Relaxed structures: YScO3

In YScO3, one Sc atom in 8 (site 2 of 2) was replaced by Ti, La or Pb. All runs used one cell of 40 atoms, in which the atoms and the lattice relaxed.

YScO3 (R3), relaxed in HSE06:
{"group": "R3", "cell": {"a": 5.647, "c": 14.732}, "sites": [["O", "9b", 0.0046, 0.297, 0.4083], ["O", "9b", 0.0256, 0.7311, 0.594], ["Sc", "3a", 0, 0, 0.4991], ["Sc", "3a", 0, 0, 0.6987], ["Y", "3a", 0, 0, 0.0047], ["Y", "3a", 0, 0, 0.2904]]}

YScO3 (R3), relaxed in r2SCAN:
{"group": "R3", "cell": {"a": 5.662, "c": 14.693}, "sites": [["O", "9b", 0.0047, 0.2975, 0.4086], ["O", "9b", 0.0262, 0.7313, 0.5938], ["Sc", "3a", 0, 0, 0.4991], ["Sc", "3a", 0, 0, 0.6997], ["Y", "3a", 0, 0, 0.0048], ["Y", "3a", 0, 0, 0.2891]]}

YScO3 (R3), relaxed in r2SCAN+rVV10:
{"group": "R3", "cell": {"a": 5.651, "c": 14.614}, "sites": [["O", "9b", 0.0045, 0.2975, 0.4089], ["O", "9b", 0.0268, 0.7313, 0.5936], ["Sc", "3a", 0, 0, 0.499], ["Sc", "3a", 0, 0, 0.7002], ["Y", "3a", 0, 0, 0.005], ["Y", "3a", 0, 0, 0.2881]]}

YScO3 (R3), relaxed in PBE0:
{"group": "R3", "cell": {"a": 5.648, "c": 14.729}, "sites": [["O", "9b", 0.0409, 0.3696, 0.2584], ["O", "9b", 0.0645, 0.6923, 0.0726], ["Sc", "3a", 0, 0, 0.3012], ["Sc", "3a", 0, 0, 0.5009], ["Y", "3a", 0, 0, 0.7097], ["Y", "3a", 0, 0, 0.9953]]}

Ti substituting for Sc (site 2 of 2) in YScO3 (R3), 1 in 8, spin-polarized, relaxed in HSE06:
{"group": "R3", "cell": {"a": 11.28, "c": 14.7}, "sites": [["O", "9b", 0.0194, 0.3353, 0.7428], ["O", "9b", 0.0217, 0.8413, 0.7396], ["O", "9b", 0.0317, 0.6859, 0.9272], ["O", "9b", 0.0324, 0.1863, 0.9286], ["O", "9b", 0.1485, 0.1468, 0.4089], ["O", "9b", 0.1486, 0.0138, 0.5938], ["O", "9b", 0.1535, 0.4674, 0.9277], ["O", "9b", 0.1639, 0.686, 0.7419], ["Sc", "3a", 0, 0, 0.4992], ["Sc", "9b", 0.0023, 0.5006, 0.4993], ["Sc", "9b", 0.1667, 0.3335, 0.0327], ["Ti", "3a", 0, 0, 0.6899], ["Y", "3a", 0, 0, 0.0048], ["Y", "3a", 0, 0, 0.2899], ["Y", "9b", 0.0002, 0.4999, 0.2904], ["Y", "9b", 0.1668, 0.8328, 0.3391]]}

Ti substituting for Sc (site 2 of 2) in YScO3 (R3), 1 in 8, spin-polarized, relaxed in PBEsol:
{"group": "R3", "cell": {"a": 11.241, "c": 14.655}, "sites": [["O", "9b", 0.02, 0.3358, 0.7427], ["O", "9b", 0.0218, 0.8441, 0.7394], ["O", "9b", 0.0315, 0.6851, 0.9267], ["O", "9b", 0.0329, 0.1854, 0.9288], ["O", "9b", 0.1488, 0.1469, 0.4084], ["O", "9b", 0.1495, 0.0141, 0.5936], ["O", "9b", 0.1526, 0.4669, 0.9275], ["O", "9b", 0.163, 0.6865, 0.7418], ["Sc", "3a", 0, 0, 0.4999], ["Sc", "9b", 0.0028, 0.5006, 0.4998], ["Sc", "9b", 0.1668, 0.833, 0.033], ["Ti", "3a", 0, 0, 0.6866], ["Y", "3a", 0, 0, 0.0064], ["Y", "3a", 0, 0, 0.2909], ["Y", "9b", 0.1667, 0.334, 0.624], ["Y", "9b", 0.1668, 0.8328, 0.3397]]}

Ti substituting for Sc (site 2 of 2) in YScO3 (R3), 1 in 8, spin-polarized, relaxed in r2SCAN:
{"group": "R3", "cell": {"a": 11.307, "c": 14.691}, "sites": [["O", "9b", 0.0195, 0.3356, 0.7431], ["O", "9b", 0.0216, 0.8423, 0.7397], ["O", "9b", 0.0317, 0.6854, 0.9267], ["O", "9b", 0.0328, 0.186, 0.9285], ["O", "9b", 0.1488, 0.1468, 0.409], ["O", "9b", 0.1492, 0.014, 0.5936], ["O", "9b", 0.1531, 0.4672, 0.9275], ["O", "9b", 0.1634, 0.686, 0.7419], ["Sc", "3a", 0, 0, 0.4999], ["Sc", "9b", 0.0023, 0.5005, 0.4994], ["Sc", "9b", 0.1668, 0.8332, 0.0333], ["Ti", "3a", 0, 0, 0.6897], ["Y", "3a", 0, 0, 0.0053], ["Y", "3a", 0, 0, 0.2897], ["Y", "9b", 0.1666, 0.3336, 0.623], ["Y", "9b", 0.1667, 0.8328, 0.3393]]}

Ti substituting for Sc (site 2 of 2) in YScO3 (R3), 1 in 8, spin-polarized, relaxed in r2SCAN+rVV10:
{"group": "R3", "cell": {"a": 11.288, "c": 14.592}, "sites": [["O", "9b", 0.0191, 0.3354, 0.7435], ["O", "9b", 0.0216, 0.8424, 0.74], ["O", "9b", 0.0317, 0.6852, 0.9266], ["O", "9b", 0.0328, 0.1859, 0.9284], ["O", "9b", 0.1489, 0.1472, 0.4095], ["O", "9b", 0.1496, 0.0144, 0.5934], ["O", "9b", 0.1529, 0.4672, 0.9274], ["O", "9b", 0.1637, 0.686, 0.7423], ["Sc", "3a", 0, 0, 0.4998], ["Sc", "9b", 0.0023, 0.5005, 0.4993], ["Sc", "9b", 0.1667, 0.8332, 0.0341], ["Ti", "3a", 0, 0, 0.6903], ["Y", "3a", 0, 0, 0.0053], ["Y", "3a", 0, 0, 0.2885], ["Y", "9b", 0.1665, 0.3335, 0.6216], ["Y", "9b", 0.1667, 0.8328, 0.3394]]}

Ti substituting for Sc (site 2 of 2) in YScO3 (R3), 1 in 8, spin-polarized, relaxed in PBE0:
{"group": "R3", "cell": {"a": 11.282, "c": 14.703}, "sites": [["O", "9b", 0.0195, 0.3354, 0.7428], ["O", "9b", 0.0217, 0.8412, 0.7397], ["O", "9b", 0.0318, 0.6859, 0.9272], ["O", "9b", 0.0325, 0.1864, 0.9286], ["O", "9b", 0.1485, 0.1467, 0.4089], ["O", "9b", 0.1485, 0.0138, 0.5938], ["O", "9b", 0.1535, 0.4674, 0.9277], ["O", "9b", 0.1638, 0.6859, 0.7419], ["Sc", "3a", 0, 0, 0.4993], ["Sc", "9b", 0.0023, 0.5006, 0.4993], ["Sc", "9b", 0.1667, 0.3335, 0.0327], ["Ti", "3a", 0, 0, 0.6901], ["Y", "3a", 0, 0, 0.0048], ["Y", "3a", 0, 0, 0.2899], ["Y", "9b", 0.0001, 0.4999, 0.2904], ["Y", "9b", 0.1668, 0.8329, 0.3391]]}

La substituting for Sc (site 2 of 2) in YScO3 (R3), 1 in 8, relaxed in HSE06:
{"group": "R3", "cell": {"a": 11.394, "c": 14.585}, "sites": [["La", "3a", 0, 0, 0.7596], ["O", "9b", 0.0183, 0.8089, 0.7438], ["O", "9b", 0.0248, 0.1732, 0.9082], ["O", "9b", 0.0283, 0.3436, 0.7358], ["O", "9b", 0.0377, 0.6868, 0.9277], ["O", "9b", 0.1482, 0.1472, 0.4123], ["O", "9b", 0.1525, 0.0092, 0.5946], ["O", "9b", 0.1582, 0.4695, 0.9291], ["O", "9b", 0.1665, 0.6787, 0.7383], ["Sc", "3a", 0, 0, 0.5134], ["Sc", "9b", 0.1653, 0.8258, 0.0335], ["Sc", "9b", 0.1712, 0.8257, 0.8303], ["Y", "3a", 0, 0, 0.004], ["Y", "3a", 0, 0, 0.3001], ["Y", "9b", 0.0002, 0.4967, 0.0015], ["Y", "9b", 0.1651, 0.8283, 0.6192]]}

La substituting for Sc (site 2 of 2) in YScO3 (R3), 1 in 8, relaxed in PBEsol:
{"group": "R3", "cell": {"a": 11.365, "c": 14.462}, "sites": [["La", "3a", 0, 0, 0.7581], ["O", "9b", 0.0181, 0.8083, 0.7438], ["O", "9b", 0.0246, 0.1727, 0.9072], ["O", "9b", 0.0285, 0.3442, 0.7358], ["O", "9b", 0.0382, 0.6861, 0.9276], ["O", "9b", 0.1478, 0.1473, 0.4133], ["O", "9b", 0.1518, 0.0091, 0.5958], ["O", "9b", 0.1582, 0.4696, 0.9292], ["O", "9b", 0.1666, 0.6793, 0.7377], ["Sc", "3a", 0, 0, 0.5136], ["Sc", "9b", 0.165, 0.8252, 0.0343], ["Sc", "9b", 0.1716, 0.8265, 0.8303], ["Y", "3a", 0, 0, 0.0033], ["Y", "3a", 0, 0, 0.2994], ["Y", "9b", 0.0005, 0.4962, 0.0022], ["Y", "9b", 0.1646, 0.8274, 0.6181]]}

La substituting for Sc (site 2 of 2) in YScO3 (R3), 1 in 8, relaxed in r2SCAN:
{"group": "R3", "cell": {"a": 11.425, "c": 14.547}, "sites": [["La", "3a", 0, 0, 0.7595], ["O", "9b", 0.018, 0.8083, 0.7439], ["O", "9b", 0.0248, 0.1729, 0.9078], ["O", "9b", 0.0283, 0.3438, 0.7361], ["O", "9b", 0.0381, 0.6866, 0.9276], ["O", "9b", 0.1481, 0.1473, 0.4129], ["O", "9b", 0.1523, 0.0092, 0.5947], ["O", "9b", 0.1582, 0.4696, 0.9289], ["O", "9b", 0.1663, 0.6786, 0.7385], ["Sc", "3a", 0, 0, 0.5132], ["Sc", "9b", 0.1653, 0.8256, 0.0343], ["Sc", "9b", 0.1714, 0.8261, 0.8303], ["Y", "3a", 0, 0, 0.0043], ["Y", "3a", 0, 0, 0.299], ["Y", "9b", 0.0004, 0.4965, 0.0017], ["Y", "9b", 0.1648, 0.8279, 0.6179]]}

La substituting for Sc (site 2 of 2) in YScO3 (R3), 1 in 8, relaxed in r2SCAN+rVV10:
{"group": "R3", "cell": {"a": 11.406, "c": 14.46}, "sites": [["La", "3a", 0, 0, 0.7583], ["O", "9b", 0.0178, 0.8078, 0.744], ["O", "9b", 0.0249, 0.1728, 0.9076], ["O", "9b", 0.0281, 0.3439, 0.7364], ["O", "9b", 0.0384, 0.6864, 0.9275], ["O", "9b", 0.1479, 0.1476, 0.4136], ["O", "9b", 0.1521, 0.0092, 0.5951], ["O", "9b", 0.1581, 0.4697, 0.9288], ["O", "9b", 0.1665, 0.6785, 0.7388], ["Sc", "3a", 0, 0, 0.5129], ["Sc", "9b", 0.1651, 0.8255, 0.035], ["Sc", "9b", 0.1716, 0.8263, 0.8301], ["Y", "3a", 0, 0, 0.0041], ["Y", "3a", 0, 0, 0.298], ["Y", "9b", 0.0006, 0.4964, 0.0019], ["Y", "9b", 0.1644, 0.8275, 0.6168]]}

La substituting for Sc (site 2 of 2) in YScO3 (R3), 1 in 8, relaxed in PBE0:
{"group": "R3", "cell": {"a": 11.396, "c": 14.578}, "sites": [["La", "3a", 0, 0, 0.7591], ["O", "9b", 0.0183, 0.8088, 0.7438], ["O", "9b", 0.0247, 0.1732, 0.9082], ["O", "9b", 0.0283, 0.3436, 0.7359], ["O", "9b", 0.0378, 0.6869, 0.9277], ["O", "9b", 0.1482, 0.1472, 0.4124], ["O", "9b", 0.1524, 0.0093, 0.5948], ["O", "9b", 0.1582, 0.4695, 0.9291], ["O", "9b", 0.1665, 0.6786, 0.7383], ["Sc", "3a", 0, 0, 0.5133], ["Sc", "9b", 0.1653, 0.8258, 0.0336], ["Sc", "9b", 0.1713, 0.8258, 0.8303], ["Y", "3a", 0, 0, 0.0038], ["Y", "3a", 0, 0, 0.2999], ["Y", "9b", 0.0003, 0.4967, 0.0016], ["Y", "9b", 0.1651, 0.8283, 0.619]]}

Pb substituting for Sc (site 2 of 2) in YScO3 (R3), 1 in 8, spin-polarized, relaxed in HSE06:
{"group": "R3", "cell": {"a": 11.338, "c": 14.737}, "sites": [["O", "9b", 0.0021, 0.8526, 0.408], ["O", "9b", 0.0188, 0.8188, 0.7442], ["O", "9b", 0.0267, 0.1726, 0.9136], ["O", "9b", 0.029, 0.3425, 0.7352], ["O", "9b", 0.0354, 0.6866, 0.928], ["O", "9b", 0.1567, 0.4676, 0.9284], ["O", "9b", 0.1613, 0.0102, 0.5812], ["O", "9b", 0.1633, 0.6792, 0.7412], ["Pb", "3a", 0, 0, 0.7855], ["Sc", "3a", 0, 0, 0.5119], ["Sc", "9b", 0.1663, 0.8246, 0.0334], ["Sc", "9b", 0.1718, 0.8273, 0.8313], ["Y", "3a", 0, 0, 0.0116], ["Y", "3a", 0, 0, 0.3001], ["Y", "9b", 0.1645, 0.3383, 0.3331], ["Y", "9b", 0.1665, 0.8309, 0.6193]]}

Pb substituting for Sc (site 2 of 2) in YScO3 (R3), 1 in 8, spin-polarized, relaxed in PBEsol:
{"group": "R3", "cell": {"a": 11.314, "c": 14.624}, "sites": [["O", "9b", 0.0026, 0.8533, 0.4087], ["O", "9b", 0.0194, 0.8169, 0.7437], ["O", "9b", 0.0269, 0.1723, 0.9131], ["O", "9b", 0.0293, 0.343, 0.7351], ["O", "9b", 0.0362, 0.6861, 0.9279], ["O", "9b", 0.1566, 0.4678, 0.9285], ["O", "9b", 0.1616, 0.0105, 0.5813], ["O", "9b", 0.1632, 0.6794, 0.7409], ["Pb", "3a", 0, 0, 0.7861], ["Sc", "3a", 0, 0, 0.5123], ["Sc", "9b", 0.1663, 0.824, 0.0341], ["Sc", "9b", 0.1723, 0.8274, 0.8312], ["Y", "3a", 0, 0, 0.0119], ["Y", "3a", 0, 0, 0.2995], ["Y", "9b", 0.1641, 0.3382, 0.3337], ["Y", "9b", 0.1658, 0.83, 0.6185]]}

Pb substituting for Sc (site 2 of 2) in YScO3 (R3), 1 in 8, spin-polarized, relaxed in r2SCAN:
{"group": "R3", "cell": {"a": 11.372, "c": 14.697}, "sites": [["O", "9b", 0.0022, 0.8528, 0.4087], ["O", "9b", 0.019, 0.8173, 0.744], ["O", "9b", 0.0268, 0.1725, 0.9132], ["O", "9b", 0.0291, 0.3428, 0.7355], ["O", "9b", 0.036, 0.6864, 0.9278], ["O", "9b", 0.1566, 0.4678, 0.9284], ["O", "9b", 0.1612, 0.0105, 0.5814], ["O", "9b", 0.1632, 0.679, 0.7413], ["Pb", "3a", 0, 0, 0.7848], ["Sc", "3a", 0, 0, 0.5119], ["Sc", "9b", 0.1663, 0.8244, 0.0342], ["Sc", "9b", 0.1721, 0.8274, 0.8313], ["Y", "3a", 0, 0, 0.0117], ["Y", "3a", 0, 0, 0.2991], ["Y", "9b", 0.1642, 0.3381, 0.3334], ["Y", "9b", 0.166, 0.8303, 0.6182]]}

Pb substituting for Sc (site 2 of 2) in YScO3 (R3), 1 in 8, spin-polarized, relaxed in r2SCAN+rVV10:
{"group": "R3", "cell": {"a": 11.353, "c": 14.607}, "sites": [["O", "9b", 0.0028, 0.8532, 0.4093], ["O", "9b", 0.0189, 0.8171, 0.7439], ["O", "9b", 0.027, 0.1722, 0.913], ["O", "9b", 0.029, 0.3428, 0.7357], ["O", "9b", 0.0362, 0.6862, 0.9278], ["O", "9b", 0.1565, 0.4678, 0.9284], ["O", "9b", 0.1616, 0.0107, 0.5812], ["O", "9b", 0.1632, 0.6789, 0.7416], ["Pb", "3a", 0, 0, 0.7841], ["Sc", "3a", 0, 0, 0.5117], ["Sc", "9b", 0.1664, 0.8243, 0.0351], ["Sc", "9b", 0.1722, 0.8277, 0.8313], ["Y", "3a", 0, 0, 0.0119], ["Y", "3a", 0, 0, 0.2982], ["Y", "9b", 0.1641, 0.338, 0.3336], ["Y", "9b", 0.1658, 0.8299, 0.6172]]}

Pb substituting for Sc (site 2 of 2) in YScO3 (R3), 1 in 8, spin-polarized, relaxed in PBE0:
{"group": "R3", "cell": {"a": 11.339, "c": 14.73}, "sites": [["O", "9b", 0.0021, 0.8526, 0.4081], ["O", "9b", 0.0188, 0.8189, 0.7443], ["O", "9b", 0.0267, 0.1725, 0.9136], ["O", "9b", 0.029, 0.3425, 0.7353], ["O", "9b", 0.0354, 0.6866, 0.928], ["O", "9b", 0.1566, 0.4675, 0.9284], ["O", "9b", 0.1613, 0.0103, 0.5813], ["O", "9b", 0.1633, 0.6792, 0.7412], ["Pb", "3a", 0, 0, 0.7851], ["Sc", "3a", 0, 0, 0.5118], ["Sc", "9b", 0.1663, 0.8247, 0.0335], ["Sc", "9b", 0.1718, 0.8273, 0.8314], ["Y", "3a", 0, 0, 0.0116], ["Y", "3a", 0, 0, 0.2999], ["Y", "9b", 0.1645, 0.3383, 0.3331], ["Y", "9b", 0.1665, 0.8309, 0.6192]]}
